Relaxed structures: ScCu2InO4

A uniaxial stress strained ScCu2InO4 along [001]. Positive strain is tensile. Indices refer to the conventional cell of the ordered crystal (C2/m). On the hexagonal axes of the simpler crystal in which Sc and In aren't told apart, [001] is of the type <10-10>. The atoms and the rest of the lattice relaxed, so that the only stress is the imposed one.

ScCu2InO4 (C2/m), -1.5% uniaxial strain along [001], relaxed in r2SCAN (VASP):
{"group": "C2/m", "cell": {"a": 11.698, "b": 3.279, "c": 5.593, "beta": 99.43}, "sites": [["Cu", "4i", 0.2487, 0, 0.2383], ["In", "2c", 0, 0, 0.5], ["O", "4i", 0.0902, 0, 0.1882], ["O", "4i", 0.0922, 0.5, 0.7028], ["Sc", "2b", 0, 0.5, 0]]}

ScCu2InO4 (C2/m), -1.5% uniaxial strain along [001], relaxed in PBEsol (VASP):
{"group": "C2/m", "cell": {"a": 11.634, "b": 3.268, "c": 5.585, "beta": 99.42}, "sites": [["Cu", "4i", 0.2488, 0, 0.2339], ["In", "2c", 0, 0, 0.5], ["O", "4i", 0.0904, 0, 0.1866], ["O", "4i", 0.0923, 0.5, 0.7038], ["Sc", "2b", 0, 0.5, 0]]}

ScCu2InO4 (C2/m), -0.75% uniaxial strain along [001], relaxed in r2SCAN (VASP):
{"group": "C2/m", "cell": {"a": 11.679, "b": 3.273, "c": 5.636, "beta": 99.5}, "sites": [["Cu", "4i", 0.2487, 0, 0.2379], ["In", "2c", 0, 0, 0.5], ["O", "4i", 0.09, 0, 0.1888], ["O", "4i", 0.0919, 0.5, 0.7033], ["Sc", "2b", 0, 0.5, 0]]}

ScCu2InO4 (C2/m), -0.75% uniaxial strain along [001], relaxed in PBEsol (VASP):
{"group": "C2/m", "cell": {"a": 11.614, "b": 3.262, "c": 5.627, "beta": 99.53}, "sites": [["Cu", "4i", 0.2488, 0, 0.2322], ["In", "2c", 0, 0, 0.5], ["O", "4i", 0.0901, 0, 0.1873], ["O", "4i", 0.092, 0.5, 0.7044], ["Sc", "2b", 0, 0.5, 0]]}

ScCu2InO4 (C2/m), +0.75% uniaxial strain along [001], relaxed in r2SCAN (VASP):
{"group": "C2/m", "cell": {"a": 11.638, "b": 3.261, "c": 5.721, "beta": 99.55}, "sites": [["Cu", "4i", 0.2488, 0, 0.2362], ["In", "2c", 0, 0, 0.5], ["O", "4i", 0.0896, 0, 0.1892], ["O", "4i", 0.0914, 0.5, 0.7037], ["Sc", "2b", 0, 0.5, 0]]}

ScCu2InO4 (C2/m), +0.75% uniaxial strain along [001], relaxed in PBEsol (VASP):
{"group": "C2/m", "cell": {"a": 11.571, "b": 3.251, "c": 5.712, "beta": 99.59}, "sites": [["Cu", "4i", 0.2488, 0, 0.2308], ["In", "2c", 0, 0, 0.5], ["O", "4i", 0.0897, 0, 0.1878], ["O", "4i", 0.0914, 0.5, 0.7049], ["Sc", "2b", 0, 0.5, 0]]}

ScCu2InO4 (C2/m), +1.5% uniaxial strain along [001], relaxed in r2SCAN (VASP):
{"group": "C2/m", "cell": {"a": 11.62, "b": 3.255, "c": 5.764, "beta": 99.61}, "sites": [["Cu", "4i", 0.2488, 0, 0.2361], ["In", "2c", 0, 0, 0.5], ["O", "4i", 0.0893, 0, 0.1894], ["O", "4i", 0.0911, 0.5, 0.704], ["Sc", "2b", 0, 0.5, 0]]}

ScCu2InO4 (C2/m), +1.5% uniaxial strain along [001], relaxed in PBEsol (VASP):
{"group": "C2/m", "cell": {"a": 11.55, "b": 3.245, "c": 5.755, "beta": 99.64}, "sites": [["Cu", "4i", 0.2488, 0, 0.2305], ["In", "2c", 0, 0, 0.5], ["O", "4i", 0.0894, 0, 0.1881], ["O", "4i", 0.0911, 0.5, 0.7051], ["Sc", "2b", 0, 0.5, 0]]}

ScCu2InO4 (C2/m), +1.5% uniaxial strain along [001], other dimensions held, relaxed in r2SCAN (VASP):
{"group": "C2/m", "cell": {"a": 11.663, "b": 3.267, "c": 5.764, "beta": 99.63}, "sites": [["Cu", "4i", 0.2487, 0, 0.2386], ["In", "2c", 0, 0, 0.5], ["O", "4i", 0.0894, 0, 0.1895], ["O", "4i", 0.0912, 0.5, 0.7038], ["Sc", "2b", 0, 0.5, 0]]}

ScCu2InO4 (C2/m), +1.5% uniaxial strain along [001], other dimensions held, relaxed in PBEsol (VASP):
{"group": "C2/m", "cell": {"a": 11.597, "b": 3.256, "c": 5.755, "beta": 99.7}, "sites": [["Cu", "4i", 0.2488, 0, 0.2315], ["In", "2c", 0, 0, 0.5], ["O", "4i", 0.0895, 0, 0.1881], ["O", "4i", 0.0912, 0.5, 0.7053], ["Sc", "2b", 0, 0.5, 0]]}
